Relaxed structures: W3MoO12

In W3MoO12, one W atom in 6 (site 2 of 3) was replaced by Nb or Ta. All runs used one cell of 32 atoms, in which the atoms and the lattice relaxed.

Nb substituting for W (site 2 of 3) in W3MoO12 (P4), 1 in 6, relaxed in PBEsol (VASP) (doubtful):
{"group": "I4", "cell": {"a": 7.554, "c": 15.778}, "sites": [["Mo", "4b", 0, 0.5, 0.3586], ["Nb", "2a", 0, 0, 0.1445], ["O", "2a", 0, 0, 0.0008], ["O", "2a", 0, 0, 0.2592], ["O", "2a", 0, 0, 0.5024], ["O", "2a", 0, 0, 0.7514], ["O", "4b", 0, 0.5, 0.2487], ["O", "4b", 0, 0.5, 0.496], ["O", "8c", 0.0005, 0.2505, 0.8734], ["O", "8c", 0.0005, 0.2518, 0.3762], ["O", "8c", 0.0069, 0.7507, 0.6241], ["O", "8c", 0.0071, 0.7445, 0.127], ["W", "2a", 0, 0, 0.389], ["W", "2a", 0, 0, 0.639], ["W", "2a", 0, 0, 0.8894], ["W", "4b", 0, 0.5, 0.1075]]}

Ta substituting for W (site 2 of 3) in W3MoO12 (P4), 1 in 6, relaxed in PBEsol (VASP) (doubtful):
{"group": "I4", "cell": {"a": 7.563, "c": 15.723}, "sites": [["Mo", "4b", 0, 0.5, 0.3592], ["O", "2a", 0, 0, 0.0013], ["O", "2a", 0, 0, 0.2596], ["O", "2a", 0, 0, 0.5021], ["O", "2a", 0, 0, 0.7515], ["O", "4b", 0, 0.5, 0.2488], ["O", "4b", 0, 0.5, 0.4961], ["O", "8c", 0.0004, 0.2503, 0.8736], ["O", "8c", 0.0004, 0.2522, 0.3764], ["O", "8c", 0.0067, 0.7507, 0.6241], ["O", "8c", 0.007, 0.7442, 0.1269], ["Ta", "2a", 0, 0, 0.1425], ["W", "2a", 0, 0, 0.3878], ["W", "2a", 0, 0, 0.6383], ["W", "2a", 0, 0, 0.889], ["W", "4b", 0, 0.5, 0.1081]]}
